Relaxed structures: NbRuIrCu

Biaxial strain was applied to NbRuIrCu in the (001) plane. Positive strain is tensile. Indices refer to the conventional cell of the ordered crystal (Pmmm). On the tetragonal axes of the simpler crystal in which Cu and Nb aren't told apart, (001) is of the type {100}. The atoms and the rest of the lattice relaxed, so that the only stress is the imposed one.

NbRuIrCu (Pmmm), relaxed in PBEsol (GPAW):
{"group": "Pmmm", "cell": {"a": 3.631, "b": 3.879, "c": 3.96}, "sites": [["Cu", "1g", 0, 0.5, 0.5], ["Ir", "1d", 0.5, 0, 0.5], ["Nb", "1a", 0, 0, 0], ["Ru", "1f", 0.5, 0.5, 0]]}

NbRuIrCu (Pmmm), relaxed in optB88-vdW (VASP):
{"group": "Pmmm", "cell": {"a": 3.678, "b": 3.938, "c": 4.021}, "sites": [["Cu", "1g", 0, 0.5, 0.5], ["Ir", "1d", 0.5, 0, 0.5], ["Nb", "1a", 0, 0, 0], ["Ru", "1f", 0.5, 0.5, 0]]}

NbRuIrCu (Pmmm), relaxed in revTPSS (VASP):
{"group": "Pmmm", "cell": {"a": 3.655, "b": 3.89, "c": 3.972}, "sites": [["Cu", "1g", 0, 0.5, 0.5], ["Ir", "1d", 0.5, 0, 0.5], ["Nb", "1a", 0, 0, 0], ["Ru", "1f", 0.5, 0.5, 0]]}

NbRuIrCu (Pmmm), relaxed in vdW-DF (SIESTA):
{"group": "Pmmm", "cell": {"a": 3.682, "b": 4.003, "c": 4.075}, "sites": [["Cu", "1g", 0, 0.5, 0.5], ["Ir", "1d", 0.5, 0, 0.5], ["Nb", "1a", 0, 0, 0], ["Ru", "1f", 0.5, 0.5, 0]]}

NbRuIrCu (Pmmm), -1.2% biaxial strain in the (001) plane, relaxed in r2SCAN (VASP):
{"group": "Pmmm", "cell": {"a": 3.574, "b": 3.875, "c": 4.056}, "sites": [["Cu", "1g", 0, 0.5, 0.5], ["Ir", "1d", 0.5, 0, 0.5], ["Nb", "1a", 0, 0, 0], ["Ru", "1f", 0.5, 0.5, 0]]}

NbRuIrCu (Pmmm), -1.2% biaxial strain in the (001) plane, relaxed in PBEsol (GPAW):
{"group": "Pmmm", "cell": {"a": 3.588, "b": 3.832, "c": 4.012}, "sites": [["Cu", "1g", 0, 0.5, 0.5], ["Ir", "1d", 0.5, 0, 0.5], ["Nb", "1a", 0, 0, 0], ["Ru", "1f", 0.5, 0.5, 0]]}

NbRuIrCu (Pmmm), -1.2% biaxial strain in the (001) plane, relaxed in optB88-vdW (VASP):
{"group": "Pmmm", "cell": {"a": 3.634, "b": 3.891, "c": 4.074}, "sites": [["Cu", "1g", 0, 0.5, 0.5], ["Ir", "1d", 0.5, 0, 0.5], ["Nb", "1a", 0, 0, 0], ["Ru", "1f", 0.5, 0.5, 0]]}

NbRuIrCu (Pmmm), -1.2% biaxial strain in the (001) plane, relaxed in revTPSS (VASP):
{"group": "Pmmm", "cell": {"a": 3.611, "b": 3.843, "c": 4.023}, "sites": [["Cu", "1g", 0, 0.5, 0.5], ["Ir", "1d", 0.5, 0, 0.5], ["Nb", "1a", 0, 0, 0], ["Ru", "1f", 0.5, 0.5, 0]]}

NbRuIrCu (Pmmm), -1.2% biaxial strain in the (001) plane, relaxed in vdW-DF (SIESTA):
{"group": "Pmmm", "cell": {"a": 3.638, "b": 3.955, "c": 4.127}, "sites": [["Cu", "1g", 0, 0.5, 0.5], ["Ir", "1d", 0.5, 0, 0.5], ["Nb", "1a", 0, 0, 0], ["Ru", "1f", 0.5, 0.5, 0]]}

NbRuIrCu (Pmmm), +1.2% biaxial strain in the (001) plane, relaxed in r2SCAN (VASP):
{"group": "Pmmm", "cell": {"a": 3.661, "b": 3.953, "c": 3.969}, "sites": [["Cu", "1g", 0, 0.5, 0.5], ["Ir", "1f", 0.5, 0.5, 0], ["Nb", "1a", 0, 0, 0], ["Ru", "1d", 0.5, 0, 0.5]]}

NbRuIrCu (Pmmm), +1.2% biaxial strain in the (001) plane, relaxed in PBEsol (GPAW):
{"group": "Pmmm", "cell": {"a": 3.675, "b": 3.91, "c": 3.925}, "sites": [["Cu", "1g", 0, 0.5, 0.5], ["Ir", "1f", 0.5, 0.5, 0], ["Nb", "1a", 0, 0, 0], ["Ru", "1d", 0.5, 0, 0.5]]}

NbRuIrCu (Pmmm), +1.2% biaxial strain in the (001) plane, relaxed in optB88-vdW (VASP):
{"group": "Pmmm", "cell": {"a": 3.722, "b": 3.97, "c": 3.986}, "sites": [["Cu", "1g", 0, 0.5, 0.5], ["Ir", "1f", 0.5, 0.5, 0], ["Nb", "1a", 0, 0, 0], ["Ru", "1d", 0.5, 0, 0.5]]}

NbRuIrCu (Pmmm), +1.2% biaxial strain in the (001) plane, relaxed in revTPSS (VASP):
{"group": "Pmmm", "cell": {"a": 3.699, "b": 3.922, "c": 3.937}, "sites": [["Cu", "1g", 0, 0.5, 0.5], ["Ir", "1f", 0.5, 0.5, 0], ["Nb", "1a", 0, 0, 0], ["Ru", "1d", 0.5, 0, 0.5]]}

NbRuIrCu (Pmmm), +1.2% biaxial strain in the (001) plane, relaxed in vdW-DF (SIESTA):
{"group": "Pmmm", "cell": {"a": 3.727, "b": 4.025, "c": 4.051}, "sites": [["Cu", "1g", 0, 0.5, 0.5], ["Ir", "1f", 0.5, 0.5, 0], ["Nb", "1a", 0, 0, 0], ["Ru", "1d", 0.5, 0, 0.5]]}

NbRuIrCu (Pmmm), +2.4% biaxial strain in the (001) plane, relaxed in r2SCAN (VASP):
{"group": "Pmmm", "cell": {"a": 3.704, "b": 3.905, "c": 4.017}, "sites": [["Cu", "1g", 0, 0.5, 0.5], ["Ir", "1f", 0.5, 0.5, 0], ["Nb", "1a", 0, 0, 0], ["Ru", "1d", 0.5, 0, 0.5]]}

NbRuIrCu (Pmmm), +2.4% biaxial strain in the (001) plane, relaxed in PBEsol (GPAW):
{"group": "Pmmm", "cell": {"a": 3.718, "b": 3.863, "c": 3.972}, "sites": [["Cu", "1g", 0, 0.5, 0.5], ["Ir", "1f", 0.5, 0.5, 0], ["Nb", "1a", 0, 0, 0], ["Ru", "1d", 0.5, 0, 0.5]]}

NbRuIrCu (Pmmm), +2.4% biaxial strain in the (001) plane, relaxed in optB88-vdW (VASP):
{"group": "Pmmm", "cell": {"a": 3.766, "b": 3.921, "c": 4.033}, "sites": [["Cu", "1g", 0, 0.5, 0.5], ["Ir", "1f", 0.5, 0.5, 0], ["Nb", "1a", 0, 0, 0], ["Ru", "1d", 0.5, 0, 0.5]]}

NbRuIrCu (Pmmm), +2.4% biaxial strain in the (001) plane, relaxed in revTPSS (VASP):
{"group": "Pmmm", "cell": {"a": 3.743, "b": 3.873, "c": 3.983}, "sites": [["Cu", "1g", 0, 0.5, 0.5], ["Ir", "1f", 0.5, 0.5, 0], ["Nb", "1a", 0, 0, 0], ["Ru", "1d", 0.5, 0, 0.5]]}

NbRuIrCu (Pmmm), +2.4% biaxial strain in the (001) plane, relaxed in vdW-DF (SIESTA):
{"group": "Pmmm", "cell": {"a": 3.771, "b": 3.975, "c": 4.099}, "sites": [["Cu", "1g", 0, 0.5, 0.5], ["Ir", "1f", 0.5, 0.5, 0], ["Nb", "1a", 0, 0, 0], ["Ru", "1d", 0.5, 0, 0.5]]}

NbRuIrCu (Pmmm), +2.4% biaxial strain in the (001) plane, other dimensions held, relaxed in r2SCAN (VASP):
{"group": "Pmmm", "cell": {"a": 3.704, "b": 4.003, "c": 4.017}, "sites": [["Cu", "1g", 0, 0.5, 0.5], ["Ir", "1f", 0.5, 0.5, 0], ["Nb", "1a", 0, 0, 0], ["Ru", "1d", 0.5, 0, 0.5]]}

NbRuIrCu (Pmmm), +2.4% biaxial strain in the (001) plane, other dimensions held, relaxed in PBEsol (GPAW):
{"group": "Pmmm", "cell": {"a": 3.718, "b": 3.96, "c": 3.972}, "sites": [["Cu", "1g", 0, 0.5, 0.5], ["Ir", "1f", 0.5, 0.5, 0], ["Nb", "1a", 0, 0, 0], ["Ru", "1d", 0.5, 0, 0.5]]}

NbRuIrCu (Pmmm), +2.4% biaxial strain in the (001) plane, other dimensions held, relaxed in optB88-vdW (VASP):
{"group": "Pmmm", "cell": {"a": 3.766, "b": 4.021, "c": 4.033}, "sites": [["Cu", "1g", 0, 0.5, 0.5], ["Ir", "1f", 0.5, 0.5, 0], ["Nb", "1a", 0, 0, 0], ["Ru", "1d", 0.5, 0, 0.5]]}

NbRuIrCu (Pmmm), +2.4% biaxial strain in the (001) plane, other dimensions held, relaxed in revTPSS (VASP):
{"group": "Pmmm", "cell": {"a": 3.743, "b": 3.971, "c": 3.983}, "sites": [["Cu", "1g", 0, 0.5, 0.5], ["Ir", "1f", 0.5, 0.5, 0], ["Nb", "1a", 0, 0, 0], ["Ru", "1d", 0.5, 0, 0.5]]}

NbRuIrCu (Pmmm), +2.4% biaxial strain in the (001) plane, other dimensions held, relaxed in vdW-DF (SIESTA):
{"group": "Pmmm", "cell": {"a": 3.771, "b": 4.075, "c": 4.099}, "sites": [["Cu", "1g", 0, 0.5, 0.5], ["Ir", "1f", 0.5, 0.5, 0], ["Nb", "1a", 0, 0, 0], ["Ru", "1d", 0.5, 0, 0.5]]}
